Magnetic moments of Cu4V2O7 (C2221)

The starting structure is that of Na3LiP2O7 (C2221), with P replaced by V, Li replaced by Cu, and Na replaced by Cu.

VASP relaxed the atoms and the lattice in PBE+U, with PBE PAW potentials (O, V_pv, Cu), a 520 eV cutoff, Gaussian smearing of 0.05 eV, U = 3.25 eV on V d and 5×5×2 k-points along the computed cell's own vectors. r2SCAN was run once at that geometry, with no U, from the same starting spins. The spins are collinear and spin–orbit coupling is left out, so no moment has an orbital part. An atom's moment is the part within a sphere round it, so the atoms' moments needn't add up to the cell's.

Computing times, on virtual CPUs of a shared Intel Xeon server
Method | k-points | Work | Runs | Total CPU time
PBE+U (VASP) | 5×5×2 | 1 cell of 26 atoms, relaxed | 23 | 27 h
r2SCAN (VASP) | 5×5×2 | 1 cell of 26 atoms, fixed geometry | 1 | 4.7 h
A total includes any relaxation, mostly from another method's geometry, and further runs for band edges, spin states, other properties or references, whose cells and meshes can differ.

A machine-learned potential finds that the relaxed structure, once disturbed, distorts and gains about 7 meV per atom or more. The atoms moved far, or the cell changed much in shape, as it relaxed. So its bonds may not be those of the starting structure. The PBE+U formation energy is against the pure elements, each relaxed by the same method but with no U on V. It includes the fitted corrections of Wang et al. (2021) that the Materials Project uses: −0.687 eV for each O and −1.700 eV for each V. In a test on known compounds, such values lay typically 0.05 eV per atom from measured enthalpies, and over 0.18 in one case of ten. It doesn't show whether the crystal is stable against other compounds.

The crystal is orthorhombic (C2221). Its 26-atom cell in POSCAR format:
Cu4V2O7
1.0
2.4482 -4.9374 0
2.4482 4.9374 0
0 0 15.2462
O V Cu
14 4 8
Direct
0.7521 0.6575 0.5917
0.6575 0.7521 0.4083
0.2479 0.3425 0.0917
0.3425 0.2479 0.9083
0.0856 0.312 0.5802
0.312 0.0856 0.4198
0.9144 0.688 0.0802
0.688 0.9144 0.9198
0.5072 0.9682 0.6636
0.9682 0.5072 0.3364
0.4928 0.0318 0.1636
0.0318 0.4928 0.8364
0.0001 0.9999 0.75
0.9999 0.0001 0.25
0.839 0.9866 0.6436
0.9866 0.839 0.3564
0.161 0.0134 0.1436
0.0134 0.161 0.8564
0.7117 0.2883 0.75
0.2883 0.7117 0.25
0.4183 0.4183 0.5
0.5817 0.5817 0
0.0991 0.6712 0.6186
0.6712 0.0991 0.3814
0.9009 0.3288 0.1186
0.3288 0.9009 0.8814

Spin moments in μB, in the same order of atoms:
PBE+U: 0.00 0.00 0.00 0.00 0.00 0.00 0.00 0.00 0.00 0.00 0.00 0.00 0.00 0.00 0.00 0.00 0.00 0.00 0.00 0.00 0.00 0.00 0.00 0.00 0.00 0.00
r2SCAN: 0.00 0.00 0.00 0.00 0.00 0.00 0.00 0.00 0.00 0.00 0.00 0.00 0.00 0.00 0.00 0.00 0.00 0.00 0.00 0.00 0.00 0.00 0.00 0.00 0.00 0.00

Net spin moment of the 26-atom cell: PBE+U gives 0.00 μB, r2SCAN gives 0.00 μB
Formation energy: PBE+U gives −1.477 eV/atom
Volume: PBE+U gives 14.18 Å³ per atom

In PBE+U the state given has no atom with a moment of 0.1 μB or more, and a gap at the computed k-points. Its spins started with sizes of 3 μB on V and 1 μB on Cu. The crystal was first relaxed from a start with parallel spins, and two other patterns of signs were then tried at that geometry. Both ended with much the same moments as the first. An order that wasn't tried may lie lower. The relaxation kept the symmetry of the atoms and their starting spins. Any distortions of under 0.02 Å were then averaged out.